MgCo4O5 (R3m)

This crystal was built from MgZn4O5 (R3m; itself made from ZnO by substitution) by replacing Zn by Co.

Method
The geometry is from PBE (VASP, 520 eV cutoff) under symmetry constraints. Values from the machine-learned potential MACE-MPA-0 follow a separate relaxation.

Computing times, on virtual CPUs of a shared server
Method | k-points | One run
PBE (VASP) | 10×10×10 | 3.1 min on 12 CPUs
MACE-MPA-0 | n/a | under 1 s on 1 CPU
One run is the wall time to compute the 10-atom cell from scratch, at fixed geometry with those k-points, plus any analysis of its bands, orbitals and charges, which differs between methods.

The density of states is a broadened average over interpolated bands, and can be 20% or more from the value at the Fermi level itself. The orbitals' densities at the program's own Fermi level add up to more than the PBE density of states. Two such values in three are over 10% too low, and some by half. PBE often misses the gap of magnetic compounds like this one. The spins were started parallel, and another order may lie lower.

Structure
{"space_group": "R3m (No. 160, hexagonal axes)", "abc_angstrom": [3.215, 3.215, 38.936], "angles": [90, 90, 120], "sites": [["O", "3a", 0, 0, 0.3488], ["O", "3a", 0, 0, 0.7494], ["O", "3a", 0, 0, 0.1504], ["O", "3a", 0, 0, 0.5502], ["O", "3a", 0, 0, 0.9491], ["Mg", "3a", 0, 0, 0.801], ["Co", "3a", 0, 0, 0.9996], ["Co", "3a", 0, 0, 0.3988], ["Co", "3a", 0, 0, 0.2017], ["Co", "3a", 0, 0, 0.601]]}

Properties
Property | PBE | MACE-MPA-0
Formation energy (eV/atom) | −1.067 | n/a
Spin moment per atom (μB) | 1.14 | n/a
Volume per atom (Å³) | 11.61 | 12.34
Bulk modulus (GPa) | n/a | 142
Density of states at E_F (states/eV per atom) | 0.75 | n/a

It has no band gap in PBE, and the states at the Fermi level are mainly Co d. In Quantum ESPRESSO, PBE gives a density of states at E_F of 0.90 states/eV per atom.

Stability
At 0 K, MACE-MPA-0 finds no imaginary vibration in a supercell of 40 atoms.